Tetragonal NbRuGe from first principles

The starting structure is a calculated one from the Alexandria database (agm002278753).

Structure relaxed by r2SCAN in our DFT code. Relaxed separately: the hybrid HSE06 (our DFT code).

Computing times, on virtual CPUs of a shared AMD EPYC server
Method | k-points | One run
r2SCAN (our DFT code) | 10×10×6 | 52 s on 1 CPU
TPSS (VASP) | 10×10×6 | not given
HSE06 (our DFT code) | 8×8×5 | 2 min on 4 CPUs
PBEsol+DMFT (w2dynamics) | 10×10×6 | not given
One run is the wall time to compute the 6-atom cell from scratch, at fixed geometry with those k-points, plus any analysis of its bands, orbitals and charges, which differs between methods. DMFT's k-points and times are for primitive cells, which can have fewer atoms, and one run covers its bands and all the iterations of its loop.

The plasma energy is the unscreened one, from the bands' slopes on the Fermi surface, which was sampled on a fine grid of its own, and not on the k-mesh. It is not the plasmon's energy, which is shifted by transitions between bands. Among metals that have been measured, Drude fits to optical data mostly come within 10% of such values for simple and noble metals. They are up to about 40% lower for transition metals and their compounds, and lower still for strongly correlated ones. The mean over directions is a root mean square. The resistivity is only the part that phonons cause in a perfect, ordered crystal, by the Boltzmann equation with harmonic phonons and no thermal expansion. In tests, half of 74 compounds measured 1.1 to 2 times r2SCAN's value, or 1.2 to 2.1 times PBEsol's, in part from their defects. A quarter measured more, carbides often several times as much, and a few about a third less than was computed. The mean over directions is the inverse of the mean conductivity, and is near a polycrystal's value. HSE06 tends to make a metal's bands too wide and its moments too large, so a GGA is often nearer to measurement.

The crystal is tetragonal (P4/nmm). Its primitive cell in extended XYZ format, in Å:
6
Lattice="3.8762 0 0 0 3.8762 0 0 0 6.3676" pbc="T T T"
Ge 1.938 0 4.673
Ge 0 1.938 1.694
Nb 1.938 0 1.982
Nb 0 1.938 4.386
Ru 0 0 0
Ru 1.938 1.938 0

Property | Method and value
Formation energy (eV/atom) | r2SCAN gives −0.405, HSE06 gives −0.492
Volume per atom (Å³) | r2SCAN gives 15.95, HSE06 gives 15.76
Resistivity from phonons at 300 K (mean over directions), in μΩ cm | r2SCAN gives 41.5
Drude plasma energy (mean over directions), in eV | r2SCAN gives 4.16

It has no band gap in r2SCAN, and the states at the Fermi level are mainly Ru d and Nb d. It has none in HSE06 either. Dynamical mean-field theory (PBEsol+DMFT in w2dynamics; U = 3 eV and J = 0.48 eV on Nb d; U = 4.7 eV and J = 0.62 eV on Ru d) describes the paramagnet at 600 K. Such results depend on U and J. The paramagnet is a Fermi liquid. It has a mass enhancement of 1.1 and no large unscreened d moment.

At 0 K, r2SCAN finds no imaginary vibration in a supercell of 192 atoms.